Relaxed structures: In13Bi3

One point defect at a time was put into In13Bi3: Bi vacancy (next to 2 Bi and 10 In); H interstitial. The perfect cell has 32 atoms. Its lattice was held, and the atoms relaxed.

In13Bi3 (Amm2), relaxed in PBEsol:
{"group": "Amm2", "cell": {"a": 9.458, "b": 9.074, "c": 10.023}, "sites": [["Bi", "2b", 0.5, 0, 0.0113], ["Bi", "4c", 0.2392, 0, 0.2591], ["In", "2a", 0, 0, 0.004], ["In", "2a", 0, 0, 0.5118], ["In", "2b", 0.5, 0, 0.5064], ["In", "4c", 0.2593, 0, 0.7575], ["In", "4d", 0, 0.234, 0.7592], ["In", "4e", 0.5, 0.2495, 0.7589], ["In", "8f", 0.2461, 0.2458, 0.5096]]}

A neutral Bi vacancy (next to 2 Bi and 10 In) in In13Bi3 (Amm2), 32-atom cell, relaxed in PBEsol:
{"group": "Pmm2", "cell": {"a": 9.074, "b": 9.458, "c": 10.023}, "sites": [["Bi", "1d", 0.5, 0.5, 0.4882], ["Bi", "2g", 0, 0.2557, 0.2626], ["Bi", "2h", 0.5, 0.251, 0.7664], ["In", "1a", 0, 0, 0.0092], ["In", "1a", 0, 0, 0.5132], ["In", "1b", 0, 0.5, 0.515], ["In", "1c", 0.5, 0, 0.0082], ["In", "1c", 0.5, 0, 0.5028], ["In", "1d", 0.5, 0.5, 0.0081], ["In", "2e", 0.2422, 0, 0.7597], ["In", "2e", 0.2519, 0, 0.2564], ["In", "2f", 0.2393, 0.5, 0.767], ["In", "2f", 0.2493, 0.5, 0.2436], ["In", "2g", 0, 0.2552, 0.7636], ["In", "2h", 0.5, 0.2451, 0.2534], ["In", "4i", 0.2395, 0.2575, 0.0067], ["In", "4i", 0.2474, 0.2461, 0.5132]]}

A neutral H interstitial in In13Bi3 (Amm2), 32-atom cell, relaxed in PBEsol:
33
Lattice="0 -9.0739 0 9.4578 0 0 0 0 10.023" pbc="T T T"
In 0.109 -4.487 0.107
In 2.498 -2.243 0.128
In 7.373 -6.86 0.194
In 4.859 -4.693 0.193
In 7.131 -2.288 0.164
In 0.048 -0.169 0.189
In 2.407 -6.764 0.332
In 4.797 -2.294 2.375
In 0.083 -6.837 2.586
In 7.225 -4.585 2.588
In 0.088 -2.404 2.624
In 4.851 -6.834 2.66
In 2.435 -4.552 2.669
Bi 2.463 -0.099 2.812
Bi 7.155 -0.148 2.836
Bi 4.898 -4.252 4.887
In 0.143 -8.995 5.147
In 2.525 -6.764 5.148
In 7.117 -6.829 5.143
In 0.041 -4.679 5.055
In 2.281 -2.387 5.204
In 4.832 -0.23 5.158
In 7.405 -2.282 5.272
In 4.818 -6.871 7.371
In 0.049 -6.807 7.527
In 2.483 -0.115 7.534
In 4.864 -2.291 7.648
In 0.113 -2.293 7.662
In 7.28 -0.022 7.653
Bi 2.491 -4.65 7.835
Bi 7.102 -4.634 7.823
H 1.415 -7.944 8.874
Bi 4.846 -8.808 9.888

A neutral H interstitial in In13Bi3 (Amm2), 32-atom cell, relaxed in r2SCAN (doubtful: it relaxed to a cell whose proportions differ from the given one's by over 8%):
33
Lattice="0 -8.8876 0 9.4771 0 0 0 0 10.6228" pbc="T T T"
In 0.119 -4.442 0.141
In 9.437 -0.202 0.172
In 2.276 -6.841 0.276
In 7.339 -6.799 0.337
In 4.722 -4.589 0.348
In 7.147 -2.264 0.341
In 2.441 -2.063 0.334
In 4.815 -2.211 2.45
In 4.948 -6.875 2.479
In 7.384 -4.528 2.654
In 0.216 -2.263 2.704
In 0.09 -6.888 2.762
In 2.363 -4.612 2.773
Bi 7.206 -0.219 3.345
Bi 2.623 -0.018 3.362
Bi 4.937 -4.451 4.716
In 9.475 -4.511 5.057
In 7.179 -6.667 5.544
In 2.445 -6.515 5.56
In 2.371 -2.491 5.646
In 4.853 -0.1 5.606
In 0.185 -0.026 5.576
In 7.383 -2.378 5.787
In 4.728 -6.637 7.727
In 0.119 -6.289 7.761
In 4.956 -2.243 7.801
In 2.336 -0.152 8.04
In 7.487 -8.659 8.197
In 0.002 -2.256 8.186
Bi 2.593 -4.277 8.58
Bi 6.952 -4.549 8.659
H 1.465 -7.447 8.879
Bi 4.826 -8.854 10.058
